Tetragonal Mg2ZrTiIr2Zn2 from first principles

Mg2ZrTiIr2Zn2 was built from MgTiIrZn (F-43m) by making a 1 + 1 superlattice of Ti and V (110) planes, then replacing V by Zr.

r2SCAN: meta-GGA DFT (our DFT code), gave the structure
PBEsol: plane-wave DFT (our DFT code), relaxed for itself
SevenNet-0: machine-learned potential, relaxed for itself
SOGGA: plane-wave DFT (VASP), relaxed for itself

Computing times, on virtual CPUs of a shared AMD EPYC server
Method | k-points | One run
r2SCAN (our DFT code) | 9×9×7 | 63 s on 1 CPU
PBEsol (our DFT code) | 9×9×7 | 46 s on 1 CPU
SOGGA (VASP) | 9×9×7 | not given
r2SCAN+SOC (our DFT code) | 9×9×7 | 1.9 min on 2 CPUs
SevenNet-0 | n/a | under 1 s on 1 CPU
One run is the wall time to compute the 8-atom cell from scratch, at fixed geometry with those k-points, plus any analysis of its bands, orbitals and charges, which differs between methods.

SOGGA is a GGA for solids, which keeps the gradient expansion to second order. The density of states is a broadened average over interpolated bands, and can be 20% or more from the value at the Fermi level itself.

data_Mg2ZrTiIr2Zn2
_symmetry_space_group_name_H-M 'P-4m2'
_symmetry_Int_Tables_number 115
_cell_length_a 4.47
_cell_length_b 4.47
_cell_length_c 6.391
_cell_angle_alpha 90
_cell_angle_beta 90
_cell_angle_gamma 90
loop_
_atom_site_label
_atom_site_fract_x
_atom_site_fract_y
_atom_site_fract_z
Mg1 0 0 0
Mg2 0.5 0.5 0.5
Zr1 0 0 0.5
Ti1 0.5 0.5 0
Zn1 0 0.5 0.2304
Ir1 0.5 0 0.2358

Property | r2SCAN | PBEsol | SevenNet-0 | SOGGA
Formation energy (eV/atom) | −0.523 | −0.447 | −0.510 | −0.423
Volume per atom (Å³) | 15.96 | 15.72 | 16.41 | 15.62
Bulk modulus (GPa) | 142 | 143 | n/a | n/a
Density of states at E_F (states/eV per atom) | 0.66 | 0.71 | n/a | 0.71
Shear modulus (GPa) | 52 | 50 | n/a | n/a
Debye temperature from elasticity (K) | 317 | 311 | n/a | n/a
Highest phonon at Γ (cm⁻¹) | n/a | 320 | 275 | n/a

It has no band gap in r2SCAN.

At 0 K, PBEsol finds no imaginary vibration at the zone centre, though SevenNet-0 finds it unstable, with imaginary vibration at the zone centre (down to 36i cm⁻¹).